Crystal record: FePtGeSi (P21)

FePtGeSi was built from FeNiGeSi (P21; itself made from CoSi by substitution) by replacing Ni by Pt.

The geometry is from PBE (VASP, 500 eV cutoff) under symmetry constraints. Values from the machine-learned potential PET-OMat-S follow a separate relaxation.

Computing times, on virtual CPUs of a shared server
Method | k-points | One run
PBE (VASP) | 8×8×8 | 1.8 min on 6 CPUs
r2SCAN+rVV10 (VASP) | 8×8×8 | 4.8 min on 6 CPUs
PET-OMat-S | n/a | under 1 s on 1 CPU
One run is the wall time to compute the 8-atom cell from scratch, at fixed geometry with those k-points, plus any analysis of its bands, orbitals and charges, which differs between methods.

The properties listed below are for a state without spin. A further run found that under PBE a magnetic state lies lower, so the missing moment comes from the set-up and isn't that functional's prediction.

Monoclinic, P21 (No. 4), with a = 4.651 Å, b = 4.671 Å, c = 5.051 Å, β = 94.6°
Si 2a (0.357, 0.852, 0.086)
Fe 2a (0.646, 0.134, 0.378)
Pt 2a (0.159, 0.376, 0.094)
Ge 2a (0.176, 0.138, 0.561)

Formation energy (eV/atom): PBE gives −0.261, PET-OMat-S gives −0.280
Volume per atom (Å³): PBE gives 13.67, PET-OMat-S gives 13.83
Bulk modulus (GPa): PET-OMat-S gives 133

It has no band gap in PBE.

At 0 K, PET-OMat-S finds no imaginary vibration in a supercell of 64 atoms.